Relaxed structures: TiWN

In TiWN, every Ti atom was replaced by V, Zr or Hf. Each began in the structure of TiWN, and the atoms and the lattice relaxed within its symmetry.

TiWN (P31m), relaxed in r2SCAN:
{"group": "P31m", "cell": {"a": 5.113, "c": 4.784}, "sites": [["N", "1a", 0, 0, 0.0027], ["N", "2b", "1/3", "2/3", 0.5027], ["Ti", "3c", 0, 0.3333, 0.7514], ["W", "3c", 0, 0.6679, 0.2459]]}

TiWN (P31m), relaxed in PBEsol:
{"group": "P31m", "cell": {"a": 5.087, "c": 4.759}, "sites": [["N", "1a", 0, 0, 0.0011], ["N", "2b", "1/3", "2/3", 0.5028], ["Ti", "3c", 0, 0.333, 0.7508], ["W", "3c", 0, 0.6683, 0.247]]}

TiWN (P31m), relaxed in r2SCAN+rVV10:
{"group": "P31m", "cell": {"a": 5.103, "c": 4.773}, "sites": [["N", "1a", 0, 0, 0.0023], ["N", "2b", "1/3", "2/3", 0.503], ["Ti", "3c", 0, 0.3332, 0.7515], ["W", "3c", 0, 0.6678, 0.2458]]}

VWN (P31m), relaxed in PBEsol:
{"group": "P31m", "cell": {"a": 5.002, "c": 4.639}, "sites": [["N", "1a", 0, 0, 0.979], ["N", "2b", "1/3", "2/3", 0.5174], ["V", "3c", 0, 0.328, 0.7474], ["W", "3c", 0, 0.6729, 0.248]]}

VWN (P31m), relaxed in r2SCAN+rVV10:
{"group": "P31m", "cell": {"a": 5.007, "c": 4.669}, "sites": [["N", "1a", 0, 0, 0.9789], ["N", "2b", "1/3", "2/3", 0.5171], ["V", "3c", 0, 0.3275, 0.7479], ["W", "3c", 0, 0.6739, 0.2478]]}

ZrWN (P31m), relaxed in PBEsol:
{"group": "P31m", "cell": {"a": 5.278, "c": 5.03}, "sites": [["N", "1a", 0, 0, 0.0326], ["N", "2b", "1/3", "2/3", 0.4769], ["W", "3c", 0, 0.6695, 0.251], ["Zr", "3c", 0, 0.3329, 0.7536]]}

ZrWN (P31m), relaxed in r2SCAN+rVV10:
{"group": "P31m", "cell": {"a": 5.303, "c": 5.045}, "sites": [["N", "1a", 0, 0, 0.0345], ["N", "2b", "1/3", "2/3", 0.477], ["W", "3c", 0, 0.6689, 0.2499], ["Zr", "3c", 0, 0.3326, 0.754]]}

HfWN (P31m), relaxed in PBEsol:
{"group": "P31m", "cell": {"a": 5.265, "c": 4.967}, "sites": [["Hf", "3c", 0, 0.3328, 0.7535], ["N", "1a", 0, 0, 0.027], ["N", "2b", "1/3", "2/3", 0.482], ["W", "3c", 0, 0.6695, 0.2495]]}

HfWN (P31m), relaxed in r2SCAN+rVV10:
{"group": "P31m", "cell": {"a": 5.286, "c": 4.97}, "sites": [["Hf", "3c", 0, 0.3327, 0.7538], ["N", "1a", 0, 0, 0.0275], ["N", "2b", "1/3", "2/3", 0.4829], ["W", "3c", 0, 0.669, 0.2484]]}

ZrWN (P31m), held on the lattice of TiWN, relaxed in r2SCAN:
{"group": "P31m", "cell": {"a": 5.113, "c": 4.784}, "sites": [["N", "1a", 0, 0, 0.0283], ["N", "2b", "1/3", "2/3", 0.4801], ["W", "3c", 0, 0.6677, 0.2485], ["Zr", "3c", 0, 0.3332, 0.7553]]}

ZrWN (P31m), held on the lattice of TiWN, relaxed in PBEsol:
{"group": "P31m", "cell": {"a": 5.086, "c": 4.759}, "sites": [["N", "1a", 0, 0, 0.0265], ["N", "2b", "1/3", "2/3", 0.4802], ["W", "3c", 0, 0.6681, 0.2492], ["Zr", "3c", 0, 0.3336, 0.7551]]}

ZrWN (P31m), held on the lattice of TiWN, relaxed in r2SCAN+rVV10:
{"group": "P31m", "cell": {"a": 5.103, "c": 4.773}, "sites": [["N", "1a", 0, 0, 0.0282], ["N", "2b", "1/3", "2/3", 0.4803], ["W", "3c", 0, 0.6675, 0.2484], ["Zr", "3c", 0, 0.3333, 0.7554]]}
